Crystal record: Na3Gd3WSi4 (P3m1)

The starting structure is that of Na6WP4 (P63mc), with the Na on one of its sites replaced by Gd, and P replaced by Si.

Method
VASP relaxed the atoms and the lattice in PBE+U, with PBE PAW potentials (Na_pv, Si, Gd, W_sv), a 520 eV cutoff, Gaussian smearing of 0.1 eV, U = 6 eV on Gd f and 3×3×4 k-points along the computed cell's own vectors. The spins are collinear and spin–orbit coupling is left out, so no moment has an orbital part. An atom's moment is the part within a sphere round it, so the atoms' moments needn't add up to the cell's. In a test, a search of spin orders like the one below ended with antiparallel spins for three in four known antiferromagnets, and with parallel ones for seven in eight ferromagnets.

Computing times, on virtual CPUs of a shared server
Method | k-points | Work | Runs | Total CPU time
PBE+U (VASP) | 3×3×4 | 1 cell of 22 atoms, relaxed | 7 | 23 h
A total includes any relaxation, mostly from another method's geometry, and further runs for band edges, spin states, other properties or references, whose cells and meshes can differ.

A machine-learned potential finds that the relaxed structure, once disturbed, distorts and gains about 9 meV per atom or more. The atoms moved far, or the cell changed much in shape, as it relaxed. So its bonds may not be those of the starting structure. The relaxed crystal lies within 0.1 Å of the higher symmetry P63mc. In a test of crystals so near a higher symmetry, about one in twenty had stopped over 1 meV per atom short of its minimum. The PBE+U formation energy is against the pure elements, each relaxed by the same method, and has no fitted corrections. In a test on known compounds, such values lay typically 0.05 eV per atom from measured enthalpies, and over 0.18 in one case of ten. It doesn't show whether the crystal is stable against other compounds.

Structure
The crystal is trigonal (P3m1). Its 22-atom cell in POSCAR format:
Na3Gd3WSi4
1.0
9.8195 0 0
-4.9097 8.5039 0
0 0 6.119
Na Si Gd W
6 8 6 2
Direct
0.4868 0.9736 0.6019
0.5133 0.4867 0.1018
0.9733 0.4867 0.1018
0.0264 0.5132 0.6019
0.4868 0.5132 0.6019
0.5133 0.0267 0.1018
0.6174 0.8087 0.857
0.1913 0.8087 0.857
0.6667 0.3333 0.8385
0.3333 0.6667 0.3367
0.1913 0.3826 0.857
0.8088 0.6175 0.3584
0.3825 0.1912 0.3584
0.8088 0.1912 0.3584
0.2763 0.1382 0.8364
0.1391 0.2781 0.3346
0.8618 0.7237 0.8364
0.8618 0.1382 0.8364
0.7219 0.8609 0.3346
0.1391 0.8609 0.3346
0.3333 0.6667 0.9509
0.6667 0.3333 0.4532

Spin moments in μB, in the same order of atoms:
PBE+U: 0.00 0.00 0.00 0.00 0.00 0.00 −0.04 −0.01 −0.02 −0.01 −0.04 −0.02 −0.02 −0.03 6.94 6.95 6.94 6.97 6.95 −6.98 −0.07 −0.05

Results
Net spin moment of the 22-atom cell: PBE+U gives 28.70 μB
Formation energy: PBE+U gives −0.102 eV/atom
Volume: PBE+U gives 23.23 Å³ per atom

In PBE+U the state given has antiparallel spins that don't cancel, and no gap or one of under 0.1 eV. Its spins started with sizes of 7 μB on Gd. The crystal was first relaxed from a start with parallel spins, and two other patterns of signs were then tried at that geometry. The lower lay 3 meV per atom of Gd below the first state, so it was relaxed in its turn and is the one given. The first had parallel spins, with a net moment of 43.52 μB for this cell. So small a difference leaves the true order open. The relaxation kept the symmetry of the atoms and their starting spins. Any distortions of under 0.02 Å were then averaged out. The crystal started in the space group P63mc and ended in P3m1. That change may belong to this one state at 0 K, and need not be seen in a sample.